Crystal record: Zr3Hf3N8 (Imm2)

This crystal was derived from Ge3Si3N8 (Imm2; itself made from Ge3N4 by substitution) by replacing Ge by Zr, then replacing Si by Hf.

How was it computed?
PBE: plane-wave DFT, gave the structure
HSE03: hybrid DFT, at the PBE geometry
PET-MAD-S 1.6: machine-learned potential, relaxed for itself

Computing times, on virtual CPUs of a shared Intel Xeon (Granite Rapids) server
Method | k-points | One run
PBE | 5×5×5 | 2.5 min on 1 CPU
r2SCAN | 5×5×5 | 82 s on 1 CPU
HSE03 | 3×3×3 | 3.2 min on 2 CPUs
PET-MAD-S 1.6 | n/a | under 1 s on 1 CPU
One run is the wall time to compute the 14-atom cell from scratch, at fixed geometry with those k-points, plus any analysis of its bands, orbitals and charges, which differs between methods.

The cell's proportions changed by 31% as it relaxed. The HSE03 k-mesh misses a band edge, which was reached by a step of 0.11 eV along the PBE bands.

What does the calculation predict?
Property | Method and value
Band gap (eV) | PBE gives 0.75, HSE03 gives 1.55
Formation energy (eV/atom) | PBE gives −1.533, PET-MAD-S 1.6 gives −1.890
Volume per atom (Å³) | PBE gives 13.57, PET-MAD-S 1.6 gives 13.31
Bulk modulus (GPa) | PBE gives 209, PET-MAD-S 1.6 gives 220
Harmonic-mean electron mass (m_e) | PBE gives 0.263

In PBE the gap is indirect; the valence edge is mainly N p; the conduction edge is mainly Zr d and Hf d.

What is known of its stability?
At 0 K, PBE finds no imaginary vibration at the zone centre.

Where are the atoms?
data_Zr3Hf3N8
_symmetry_space_group_name_H-M 'Imm2'
_symmetry_Int_Tables_number 44
_cell_length_a 6.441
_cell_length_b 6.465
_cell_length_c 9.124
_cell_angle_alpha 90
_cell_angle_beta 90
_cell_angle_gamma 90
loop_
_atom_site_label
_atom_site_fract_x
_atom_site_fract_y
_atom_site_fract_z
N1 0.2363 0 0.1168
N2 0 0.2673 0.3677
N3 0.2654 0 0.6339
N4 0 0.2343 0.8815
Hf1 0.2501 0 0.875
Hf2 0.5 0 0.2499
Zr1 0 0.2501 0.1251
Zr2 0 0 0.5002